Relaxed structures: YAlSi

One point defect at a time was put into YAlSi: Si vacancy; Al-on-Y antisite. The perfect cell has 36 atoms. Its lattice was held, and the atoms relaxed.

YAlSi (Cmcm), relaxed in r2SCAN (VASP):
{"group": "Cmcm", "cell": {"a": 3.983, "b": 10.336, "c": 5.706}, "sites": [["Al", "4a", 0, 0, 0], ["Si", "4c", 0, 0.4013, 0.75], ["Y", "4c", 0, 0.3054, 0.25]]}

A neutral Si vacancy in YAlSi (Cmcm), 36-atom cell, relaxed in r2SCAN (VASP):
{"group": "Imm2", "cell": {"a": 11.411, "b": 11.949, "c": 10.336}, "sites": [["Al", "4c", 0.125, 0, 0.8748], ["Al", "4c", 0.1252, 0.5, 0.379], ["Al", "8e", 0.1239, 0.3317, 0.8707], ["Al", "8e", 0.1242, 0.1675, 0.3771], ["Si", "2a", 0, 0, 0.2749], ["Si", "4c", 0.2454, 0.5, 0.9713], ["Si", "4d", 0, 0.1631, 0.7768], ["Si", "4d", 0, 0.3349, 0.277], ["Si", "8e", 0.2486, 0.1685, 0.9738], ["Y", "2a", 0, 0, 0.5683], ["Y", "2b", 0, 0.5, 0.0631], ["Y", "4c", 0.247, 0, 0.1816], ["Y", "4d", 0, 0.1677, 0.0699], ["Y", "4d", 0, 0.3326, 0.5734], ["Y", "8e", 0.2496, 0.1674, 0.681]]}

A neutral Si vacancy in YAlSi (Cmcm), 36-atom cell, relaxed in PBEsol (GPAW):
{"group": "Imm2", "cell": {"a": 11.342, "b": 11.936, "c": 10.192}, "sites": [["Al", "4c", 0.125, 0, 0.8752], ["Al", "4c", 0.1252, 0.5, 0.3787], ["Al", "8e", 0.1238, 0.3328, 0.8705], ["Al", "8e", 0.1244, 0.1675, 0.377], ["Si", "2a", 0, 0, 0.2738], ["Si", "4c", 0.2459, 0.5, 0.9724], ["Si", "4d", 0, 0.1636, 0.7759], ["Si", "4d", 0, 0.3348, 0.2761], ["Si", "8e", 0.2486, 0.1685, 0.9746], ["Y", "2a", 0, 0, 0.5686], ["Y", "2b", 0, 0.5, 0.0636], ["Y", "4c", 0.2468, 0, 0.1809], ["Y", "4d", 0, 0.1679, 0.0705], ["Y", "4d", 0, 0.3331, 0.5739], ["Y", "8e", 0.2496, 0.1674, 0.6806]]}

A neutral Al-on-Y antisite in YAlSi (Cmcm), 36-atom cell, relaxed in r2SCAN (VASP):
{"group": "Imm2", "cell": {"a": 11.411, "b": 11.949, "c": 10.336}, "sites": [["Al", "2b", 0, 0.5, 0.4468], ["Al", "4c", 0.1263, 0, 0.6234], ["Al", "4c", 0.1264, 0.5, 0.1196], ["Al", "8e", 0.124, 0.1704, 0.1266], ["Al", "8e", 0.1263, 0.3334, 0.6249], ["Si", "2a", 0, 0, 0.2209], ["Si", "2b", 0, 0.5, 0.717], ["Si", "4c", 0.248, 0.5, 0.5292], ["Si", "4d", 0, 0.1669, 0.7214], ["Si", "4d", 0, 0.342, 0.2315], ["Si", "8e", 0.2489, 0.1687, 0.5243], ["Y", "2a", 0, 0, 0.9299], ["Y", "4c", 0.2498, 0.5, 0.8187], ["Y", "4d", 0, 0.1674, 0.4288], ["Y", "4d", 0, 0.3337, 0.928], ["Y", "8e", 0.2462, 0.338, 0.3203]]}

A neutral Al-on-Y antisite in YAlSi (Cmcm), 36-atom cell, relaxed in PBEsol (GPAW):
{"group": "Imm2", "cell": {"a": 11.342, "b": 11.936, "c": 10.192}, "sites": [["Al", "2b", 0, 0.5, 0.4381], ["Al", "4c", 0.1261, 0, 0.6236], ["Al", "4c", 0.1263, 0.5, 0.1197], ["Al", "8e", 0.124, 0.1704, 0.1268], ["Al", "8e", 0.1264, 0.333, 0.6252], ["Si", "2a", 0, 0, 0.2215], ["Si", "2b", 0, 0.5, 0.7168], ["Si", "4c", 0.2484, 0.5, 0.529], ["Si", "4d", 0, 0.1669, 0.7226], ["Si", "4d", 0, 0.341, 0.2324], ["Si", "8e", 0.2489, 0.1684, 0.5237], ["Y", "2a", 0, 0, 0.9293], ["Y", "4c", 0.2497, 0.5, 0.8195], ["Y", "4d", 0, 0.1668, 0.4285], ["Y", "4d", 0, 0.3341, 0.9276], ["Y", "8e", 0.2465, 0.3381, 0.3214]]}
